Relaxed structures: Y2Ni2Zn

Shear strain was applied to Y2Ni2Zn between [100] and [010]. The strain is the decrease of the right angle between them, in hundredths of a radian. Indices refer to the conventional cell of the ordered crystal (Immm). Only the atoms relaxed in the strained cells.

Y2Ni2Zn (Immm), relaxed in r2SCAN (our DFT code):
{"group": "Immm", "cell": {"a": 4.215, "b": 5.352, "c": 8.1}, "sites": [["Ni", "4g", 0, 0.2704, 0], ["Y", "4i", 0, 0, 0.2967], ["Zn", "2b", 0, 0.5, 0.5]]}

Y2Ni2Zn (Immm), relaxed in PBEsol (VASP):
{"group": "Immm", "cell": {"a": 4.168, "b": 5.297, "c": 8.033}, "sites": [["Ni", "4g", 0, 0.2699, 0], ["Y", "4i", 0, 0, 0.2971], ["Zn", "2b", 0, 0.5, 0.5]]}

Y2Ni2Zn (Immm), relaxed in LDA (our DFT code):
{"group": "Immm", "cell": {"a": 4.124, "b": 5.217, "c": 7.943}, "sites": [["Ni", "4g", 0, 0.2679, 0], ["Y", "4i", 0, 0, 0.2976], ["Zn", "2b", 0, 0.5, 0.5]]}

Y2Ni2Zn (Immm), relaxed in r2SCAN+rVV10 (our DFT code):
{"group": "Immm", "cell": {"a": 4.202, "b": 5.324, "c": 8.066}, "sites": [["Ni", "4g", 0, 0.2697, 0], ["Y", "4i", 0, 0, 0.2969], ["Zn", "2b", 0, 0.5, 0.5]]}

Y2Ni2Zn (Immm), relaxed in HSE06 (our DFT code):
{"group": "Immm", "cell": {"a": 4.245, "b": 5.42, "c": 8.03}, "sites": [["Ni", "4g", 0, 0.2708, 0], ["Y", "4i", 0, 0, 0.295], ["Zn", "2b", 0, 0.5, 0.5]]}

Y2Ni2Zn (Immm), +0.75% shear strain between [100] and [010], relaxed in r2SCAN (our DFT code):
{"group": "C2/m", "cell": {"a": 6.788, "b": 8.1, "c": 4.215, "beta": 127.95}, "sites": [["Ni", "4i", 0.2296, 0.5, 0.7303], ["Y", "4g", 0, 0.2967, 0], ["Zn", "2c", 0, 0, 0.5]]}

Y2Ni2Zn (Immm), +0.75% shear strain between [100] and [010], relaxed in PBEsol (VASP):
{"group": "C2/m", "cell": {"a": 6.716, "b": 8.033, "c": 4.168, "beta": 127.93}, "sites": [["Ni", "4i", 0.2301, 0.5, 0.7311], ["Y", "4g", 0, 0.2971, 0], ["Zn", "2c", 0, 0, 0.5]]}

Y2Ni2Zn (Immm), +0.75% shear strain between [100] and [010], relaxed in LDA (our DFT code):
{"group": "C2/m", "cell": {"a": 6.626, "b": 7.943, "c": 4.124, "beta": 128.06}, "sites": [["Ni", "4i", 0.2321, 0.5, 0.733], ["Y", "4g", 0, 0.2976, 0], ["Zn", "2c", 0, 0, 0.5]]}

Y2Ni2Zn (Immm), +0.75% shear strain between [100] and [010], relaxed in HSE06 (our DFT code):
{"group": "C2/m", "cell": {"a": 6.86, "b": 8.03, "c": 4.246, "beta": 127.81}, "sites": [["Ni", "4i", 0.2292, 0.5, 0.73], ["Y", "4g", 0, 0.295, 0], ["Zn", "2c", 0, 0, 0.5]]}

Y2Ni2Zn (Immm), +1.5% shear strain between [100] and [010], relaxed in r2SCAN (our DFT code):
{"group": "C2/m", "cell": {"a": 6.763, "b": 8.1, "c": 4.215, "beta": 127.69}, "sites": [["Ni", "4i", 0.2296, 0.5, 0.7309], ["Y", "4g", 0, 0.2967, 0], ["Zn", "2c", 0, 0, 0.5]]}

Y2Ni2Zn (Immm), +1.5% shear strain between [100] and [010], relaxed in PBEsol (VASP):
{"group": "C2/m", "cell": {"a": 6.691, "b": 8.033, "c": 4.168, "beta": 127.66}, "sites": [["Ni", "4i", 0.2301, 0.5, 0.7321], ["Y", "4g", 0, 0.2971, 0], ["Zn", "2c", 0, 0, 0.5]]}

Y2Ni2Zn (Immm), +1.5% shear strain between [100] and [010], relaxed in LDA (our DFT code):
{"group": "C2/m", "cell": {"a": 6.602, "b": 7.943, "c": 4.125, "beta": 127.8}, "sites": [["Ni", "4i", 0.2321, 0.5, 0.734], ["Y", "4g", 0, 0.2976, 0], ["Zn", "2c", 0, 0, 0.5]]}

Y2Ni2Zn (Immm), +1.5% shear strain between [100] and [010], relaxed in HSE06 (our DFT code):
{"group": "C2/m", "cell": {"a": 6.835, "b": 8.03, "c": 4.246, "beta": 127.54}, "sites": [["Ni", "4i", 0.2292, 0.5, 0.7309], ["Y", "4g", 0, 0.295, 0], ["Zn", "2c", 0, 0, 0.5]]}

Y2Ni2Zn (Immm), +2.25% shear strain between [100] and [010], relaxed in r2SCAN (our DFT code):
{"group": "C2/m", "cell": {"a": 6.738, "b": 8.1, "c": 4.215, "beta": 127.42}, "sites": [["Ni", "4i", 0.2295, 0.5, 0.7315], ["Y", "4g", 0, 0.2967, 0], ["Zn", "2c", 0, 0, 0.5]]}

Y2Ni2Zn (Immm), +2.25% shear strain between [100] and [010], relaxed in PBEsol (VASP):
{"group": "C2/m", "cell": {"a": 6.667, "b": 8.033, "c": 4.168, "beta": 127.4}, "sites": [["Ni", "4i", 0.23, 0.5, 0.733], ["Y", "4g", 0, 0.2971, 0], ["Zn", "2c", 0, 0, 0.5]]}

Y2Ni2Zn (Immm), +2.25% shear strain between [100] and [010], relaxed in LDA (our DFT code):
{"group": "C2/m", "cell": {"a": 6.578, "b": 7.943, "c": 4.125, "beta": 127.53}, "sites": [["Ni", "4i", 0.232, 0.5, 0.7348], ["Y", "4g", 0, 0.2976, 0], ["Zn", "2c", 0, 0, 0.5]]}

Y2Ni2Zn (Immm), +2.25% shear strain between [100] and [010], relaxed in r2SCAN+rVV10 (our DFT code):
{"group": "C2/m", "cell": {"a": 6.708, "b": 8.066, "c": 4.202, "beta": 127.49}, "sites": [["Ni", "4i", 0.2302, 0.5, 0.7322], ["Y", "4g", 0, 0.2969, 0], ["Zn", "2c", 0, 0, 0.5]]}

Y2Ni2Zn (Immm), +2.25% shear strain between [100] and [010], relaxed in HSE06 (our DFT code):
{"group": "C2/m", "cell": {"a": 6.81, "b": 8.03, "c": 4.246, "beta": 127.27}, "sites": [["Ni", "4i", 0.2292, 0.5, 0.7318], ["Y", "4g", 0, 0.295, 0], ["Zn", "2c", 0, 0, 0.5]]}
